Relaxed structures: Mg2Si

In Mg2Si, a fraction x of the Mg atoms was replaced by Cd. Every composition used one cell of 12 atoms with 8 of these sites, and the atoms and the lattice relaxed.

Mg2Si (Fm-3m), relaxed in r2SCAN (VASP):
{"group": "Fm-3m", "cell": {"a": 6.328}, "sites": [["Mg", "8c", 0.25, 0.25, 0.25], ["Si", "4a", 0, 0, 0]]}

Mg2Si (Fm-3m), relaxed in LDA (GPAW):
{"group": "Fm-3m", "cell": {"a": 6.26}, "sites": [["Mg", "8c", 0.25, 0.25, 0.25], ["Si", "4a", 0, 0, 0]]}

Mg2Si (Fm-3m), relaxed in MS-PBEl (VASP):
{"group": "Fm-3m", "cell": {"a": 6.371}, "sites": [["Mg", "8c", 0.25, 0.25, 0.25], ["Si", "4a", 0, 0, 0]]}

Mg2Si (Fm-3m), relaxed in SCAN (VASP):
{"group": "Fm-3m", "cell": {"a": 6.315}, "sites": [["Mg", "8c", 0.25, 0.25, 0.25], ["Si", "4a", 0, 0, 0]]}

Mg7CdSi4 (P-43m), relaxed in PBEsol (VASP):
{"group": "P-43m", "cell": {"a": 6.32}, "sites": [["Cd", "1a", 0, 0, 0], ["Mg", "1b", 0.5, 0.5, 0.5], ["Mg", "3c", 0, 0.5, 0.5], ["Mg", "3d", 0, 0, 0.5], ["Si", "4e", 0.2518, 0.2518, 0.7482]]}

Mg7CdSi4 (P-43m), relaxed in MS-PBEl (VASP):
{"group": "P-43m", "cell": {"a": 6.37}, "sites": [["Cd", "1a", 0, 0, 0], ["Mg", "1b", 0.5, 0.5, 0.5], ["Mg", "3c", 0, 0.5, 0.5], ["Mg", "3d", 0, 0, 0.5], ["Si", "4e", 0.2523, 0.2523, 0.7477]]}

Mg7CdSi4 (P-43m), relaxed in SCAN (VASP):
{"group": "P-43m", "cell": {"a": 6.314}, "sites": [["Cd", "1a", 0, 0, 0], ["Mg", "1b", 0.5, 0.5, 0.5], ["Mg", "3c", 0, 0.5, 0.5], ["Mg", "3d", 0, 0, 0.5], ["Si", "4e", 0.2525, 0.2525, 0.7475]]}

Mg3Cd5Si4 (P-43m), relaxed in PBEsol (VASP):
{"group": "P-43m", "cell": {"a": 6.322}, "sites": [["Cd", "1a", 0, 0, 0], ["Cd", "1b", 0.5, 0.5, 0.5], ["Cd", "3c", 0, 0.5, 0.5], ["Mg", "3d", 0, 0, 0.5], ["Si", "4e", 0.2488, 0.2488, 0.7512]]}

Mg3Cd5Si4 (P-43m), relaxed in LDA (GPAW):
{"group": "P-43m", "cell": {"a": 6.243}, "sites": [["Cd", "1a", 0, 0, 0], ["Cd", "1b", 0.5, 0.5, 0.5], ["Cd", "3c", 0, 0.5, 0.5], ["Mg", "3d", 0, 0, 0.5], ["Si", "4e", 0.2491, 0.2491, 0.7509]]}

Mg3Cd5Si4 (P-43m), relaxed in MS-PBEl (VASP):
{"group": "P-43m", "cell": {"a": 6.382}, "sites": [["Cd", "1a", 0, 0, 0], ["Cd", "1b", 0.5, 0.5, 0.5], ["Cd", "3c", 0, 0.5, 0.5], ["Mg", "3d", 0, 0, 0.5], ["Si", "4e", 0.2483, 0.2483, 0.7517]]}

Mg3Cd5Si4 (P-43m), relaxed in SCAN (VASP):
{"group": "P-43m", "cell": {"a": 6.333}, "sites": [["Cd", "1a", 0, 0, 0], ["Cd", "1b", 0.5, 0.5, 0.5], ["Cd", "3c", 0, 0.5, 0.5], ["Mg", "3d", 0, 0, 0.5], ["Si", "4e", 0.2479, 0.2479, 0.7521]]}

MgCd7Si4 (P-43m), relaxed in PBEsol (VASP):
{"group": "P-43m", "cell": {"a": 6.35}, "sites": [["Cd", "1a", 0, 0, 0], ["Cd", "3c", 0, 0.5, 0.5], ["Cd", "3d", 0, 0, 0.5], ["Mg", "1b", 0.5, 0.5, 0.5], ["Si", "4e", 0.2514, 0.2514, 0.7486]]}

MgCd7Si4 (P-43m), relaxed in MS-PBEl (VASP):
{"group": "P-43m", "cell": {"a": 6.408}, "sites": [["Cd", "1a", 0, 0, 0], ["Cd", "3c", 0, 0.5, 0.5], ["Cd", "3d", 0, 0, 0.5], ["Mg", "1b", 0.5, 0.5, 0.5], ["Si", "4e", 0.252, 0.252, 0.748]]}

MgCd7Si4 (P-43m), relaxed in SCAN (VASP):
{"group": "P-43m", "cell": {"a": 6.366}, "sites": [["Cd", "1a", 0, 0, 0], ["Cd", "3c", 0, 0.5, 0.5], ["Cd", "3d", 0, 0, 0.5], ["Mg", "1b", 0.5, 0.5, 0.5], ["Si", "4e", 0.2523, 0.2523, 0.7477]]}

Cd2Si (Fm-3m), relaxed in PBEsol (VASP):
{"group": "Fm-3m", "cell": {"a": 6.366}, "sites": [["Cd", "8c", 0.25, 0.25, 0.25], ["Si", "4a", 0, 0, 0]]}

Cd2Si (Fm-3m), relaxed in LDA (GPAW):
{"group": "Fm-3m", "cell": {"a": 6.279}, "sites": [["Cd", "8c", 0.25, 0.25, 0.25], ["Si", "4a", 0, 0, 0]]}

Cd2Si (Fm-3m), relaxed in MS-PBEl (VASP):
{"group": "Fm-3m", "cell": {"a": 6.425}, "sites": [["Cd", "8c", 0.25, 0.25, 0.25], ["Si", "4a", 0, 0, 0]]}

Cd2Si (Fm-3m), relaxed in SCAN (VASP):
{"group": "Fm-3m", "cell": {"a": 6.388}, "sites": [["Cd", "8c", 0.25, 0.25, 0.25], ["Si", "4a", 0, 0, 0]]}
